Crystal record: In5GaPSb2As3 (Cm)

This crystal was modelled from In5GaPSb5 (Cm; itself made from InSb by substitution) by replacing 60% of the Sb by As in an ordered pattern.

How was it computed?
VASP relaxed the cell in PBE, with PBE PAW potentials (P, Ga_d, As, In_d, Sb), a 450 eV cutoff, Gaussian smearing of 0.02 eV. That geometry also served for mBJ (VASP). A copy was also relaxed with the machine-learned potential SevenNet-l3i5.

Computing times, on virtual CPUs of a shared server
Method | k-points | One run
PBE (VASP) | 6×6×2 | 3 min on 4 CPUs
mBJ (VASP) | 6×6×2 | 4 min on 8 CPUs
HSE06 (VASP) | 3×3×1 | 9.3 min on 4 CPUs
SevenNet-l3i5 | n/a | under 1 s on 1 CPU
One run is the wall time to compute the 12-atom cell from scratch, at fixed geometry with those k-points, plus any analysis of its bands, orbitals and charges, which differs between methods.

The formation energy's elemental references include orthorhombic P.

Where are the atoms?
Monoclinic, Cm (No. 8), with a = 14.616 Å, b = 4.399 Å, c = 12.456 Å, β = 115.4°
P 2a (0.1742, 0, 0.4700)
Ga 2a (0.3202, 0, 0.6601)
In 2a (0.9970, 0, 0.9828), 2a (0.0057, 0, 0.4942), 2a (0.6778, 0, 0.3543), 2a (0.3254, 0, 0.1694), 2a (0.6745, 0, 0.8374)
Sb 2a (0.4912, 0, 0.6266), 2a (0.5024, 0, 0.1285)
As 2a (0.8337, 0, 0.2954), 2a (0.1693, 0, 0.9569), 2a (0.8286, 0, 0.7742)

What does the calculation predict?
Band gap (eV): PBE gives 0.00, mBJ gives 0.15
Formation energy (eV/atom): PBE gives −0.186, SevenNet-l3i5 gives −0.206
Volume per atom (Å³): PBE gives 30.16, SevenNet-l3i5 gives 30.15
Bulk modulus (GPa): SevenNet-l3i5 gives 46

It has no band gap in PBE.

What is known of its stability?
At 0 K, SevenNet-l3i5 finds no imaginary vibration in a supercell of 48 atoms. Its PBE energy of mixing from In5GaPSb5 and In5GaPAs5 in the Cm structure is +10 meV/atom.